Trigonal Ti3NbSe3Te5 from first principles

This crystal was built from Mo3VSe3Te5 (P3m1; itself made from MoTe2 by substitution) by replacing Mo by Ti, then replacing V by Nb.

r2SCAN+rVV10: meta-GGA DFT (VASP), gave the structure
HSE06: hybrid DFT (VASP), at the r2SCAN+rVV10 geometry
rev-vdW-DF2: plane-wave DFT (VASP), relaxed for itself

Computing times, on virtual CPUs of a shared Intel Xeon server
Method | k-points | One run
r2SCAN+rVV10 (VASP) | 10×10×1 | 4.3 min on 6 CPUs
rev-vdW-DF2 (VASP) | 10×10×1 | 3.5 min on 8 CPUs
HSE06 (VASP) | 10×10×1 | 21 min on 16 CPUs
One run is the wall time to compute the 12-atom cell from scratch, at fixed geometry with those k-points, plus any analysis of its bands, orbitals and charges, which differs between methods. HSE06 (VASP) takes its exact exchange from every second k-point along each axis.

HSE06 tends to make a metal's bands too wide and its moments too large, so a GGA is often nearer to measurement. The density of states is a broadened average over interpolated bands, and can be 20% or more from the value at the Fermi level itself.

data_Ti3NbSe3Te5
_symmetry_space_group_name_H-M 'P3m1'
_symmetry_Int_Tables_number 156
_cell_length_a 3.644
_cell_length_b 3.644
_cell_length_c 27.121
_cell_angle_alpha 90
_cell_angle_beta 90
_cell_angle_gamma 120
loop_
_atom_site_label
_atom_site_fract_x
_atom_site_fract_y
_atom_site_fract_z
Nb1 0.3333 0.6667 0.1093
Se1 0.6667 0.3333 0.0524
Se2 0.6667 0.3333 0.692
Se3 0.3333 0.6667 0.9384
Ti1 0.6667 0.3333 0.3738
Ti2 0.3333 0.6667 0.6383
Ti3 0.6667 0.3333 0.8848
Te1 0.3333 0.6667 0.3076
Te2 0.6667 0.3333 0.1788
Te3 0.3333 0.6667 0.44
Te4 0.3333 0.6667 0.8157
Te5 0.6667 0.3333 0.5691

Method | Formation energy (eV/atom) | Volume per atom (Å³) | Density of states within 0.4 eV of E_F (states/eV per atom)
r2SCAN+rVV10 | −0.839 | 26.00 | 0.47
HSE06 | n/a | n/a | 0.23
rev-vdW-DF2 | −0.719 | 25.21 | 0.67

It has no band gap in r2SCAN+rVV10, and the states at the Fermi level are mainly Nb d and Ti d. It has none in HSE06 either.